Relaxed structures: Ba2NbSnO6

One point defect at a time was put into Ba2NbSnO6: O vacancy (next to 1 Nb and 1 Sn); Ba vacancy. The perfect cell has 30 atoms. Its lattice was held, and the atoms relaxed.

Ba2NbSnO6 (P4/mmm), relaxed in PBEsol (VASP):
{"group": "P4/mmm", "cell": {"a": 4.127, "c": 8.332}, "sites": [["Ba", "2h", 0.5, 0.5, 0.2498], ["Nb", "1a", 0, 0, 0], ["O", "2e", 0, 0.5, 0.5], ["O", "2f", 0, 0.5, 0], ["O", "2g", 0, 0, 0.2372], ["Sn", "1b", 0, 0, 0.5]]}

A neutral O vacancy (next to 1 Nb and 1 Sn) in Ba2NbSnO6 (P4/mmm), 30-atom cell, relaxed in PBEsol (VASP):
{"group": "Cmm2", "cell": {"a": 5.837, "b": 17.51, "c": 8.332}, "sites": [["Ba", "2b", 0, 0.5, 0.2399], ["Ba", "2b", 0, 0.5, 0.7348], ["Ba", "4e", 0, 0.1632, 0.7421], ["Ba", "4e", 0, 0.1714, 0.2495], ["Nb", "2a", 0, 0, 0.9927], ["Nb", "4e", 0, 0.3327, 0.0017], ["O", "2a", 0, 0, 0.7716], ["O", "4c", 0.25, 0.25, 0.0006], ["O", "4c", 0.25, 0.25, 0.5056], ["O", "4e", 0, 0.3323, 0.2402], ["O", "4e", 0, 0.3384, 0.7673], ["O", "8f", 0.2454, 0.0824, 0.0132], ["O", "8f", 0.2478, 0.0834, 0.5051], ["Sn", "2a", 0, 0, 0.4366], ["Sn", "4e", 0, 0.3347, 0.5006]]}

A neutral Ba vacancy in Ba2NbSnO6 (P4/mmm), 30-atom cell, relaxed in PBEsol (VASP):
{"group": "Cmm2", "cell": {"a": 5.837, "b": 17.51, "c": 8.332}, "sites": [["Ba", "2b", 0, 0.5, 0.7449], ["Ba", "4e", 0, 0.1647, 0.2511], ["Ba", "4e", 0, 0.1678, 0.7475], ["Nb", "2a", 0, 0, 0.0028], ["Nb", "4e", 0, 0.336, 0.0017], ["O", "2a", 0, 0, 0.2349], ["O", "2a", 0, 0, 0.7652], ["O", "4c", 0.25, 0.25, 0.0009], ["O", "4c", 0.25, 0.25, 0.4952], ["O", "4e", 0, 0.3298, 0.2365], ["O", "4e", 0, 0.3316, 0.762], ["O", "8f", 0.2398, 0.0862, 0.5139], ["O", "8f", 0.2472, 0.0853, 0.9943], ["Sn", "2a", 0, 0, 0.4917], ["Sn", "4e", 0, 0.3359, 0.4941]]}
